Relaxed structures: GeSi13

The amount of Ga in GeSi13 was varied, by putting it in place of one Si atom (site 5 of 13) in cells of 42 and 14 atoms. In each cell the atoms and the lattice relaxed.

Ga substituting for Si (site 5 of 13) in GeSi13 (R3m), 2.56% Ga, relaxed in PBE (VASP):
42
Lattice="-5.8298 3.3659 0.0014 5.8297 3.3658 -0.0028 -1.9352 -1.1173 -22.1626" pbc="T T T"
Si 0.007 0.005 -21.372
Si -1.937 3.37 -21.364
Si 1.951 3.37 -21.374
Si -1.936 1.125 -20.59
Si 1.95 1.127 -20.592
Si 0.009 4.493 -20.596
Si -1.937 1.125 -18.218
Si 1.949 1.126 -18.22
Si 0.007 4.492 -18.226
Si -3.881 2.247 -17.443
Si 0.007 2.251 -17.445
Si -1.934 5.612 -17.445
Si -3.884 2.246 -15.072
Si 0.007 2.253 -15.073
Si -1.932 5.611 -15.073
Si 0.007 0.012 -14.297
Si -1.942 3.366 -14.296
Si 1.957 3.366 -14.298
Si -5.824 3.364 -11.931
Si -1.933 3.372 -11.931
Si 1.944 3.372 -11.934
Ge -1.937 1.125 -11.075
Ge 1.949 1.126 -11.077
Ge 0.007 4.492 -11.099
Si -1.941 1.123 -8.638
Si 1.945 1.123 -8.639
Ga 0.001 4.489 -8.637
Si 0.003 2.208 -7.875
Si -3.85 2.265 -7.874
Si 3.857 2.264 -7.876
Si -0.001 2.229 -5.508
Si -3.875 2.251 -5.507
Si 3.873 2.251 -5.509
Si -5.83 3.357 -4.723
Si -1.936 3.37 -4.725
Si 1.936 3.37 -4.726
Si -5.83 3.36 -2.353
Si -1.94 3.368 -2.355
Si 1.938 3.368 -2.355
Si -1.943 1.122 -1.581
Si 1.943 1.122 -1.582
Si -0.001 4.487 -1.569

Ga substituting for Si (site 5 of 13) in GeSi13 (R3m), 7.69% Ga, relaxed in PBE (VASP):
14
Lattice="3.8804 0 0 -1.9402 -3.3606 0 0 2.2404 -22.4455" pbc="T T T"
Si 0 0 -21.627
Si 1.94 1.12 -20.846
Si 1.94 1.12 -18.476
Si 1.94 -1.12 -17.694
Si 1.94 -1.12 -15.323
Si 0 0 -14.538
Si 0 0 -12.177
Ge 1.94 1.12 -11.299
Ga 0 -2.24 -8.823
Si 1.94 -1.12 -7.842
Si 1.94 -1.12 -5.497
Si 0 0 -4.703
Si 0 0 -2.333
Si 0 -2.24 -1.552
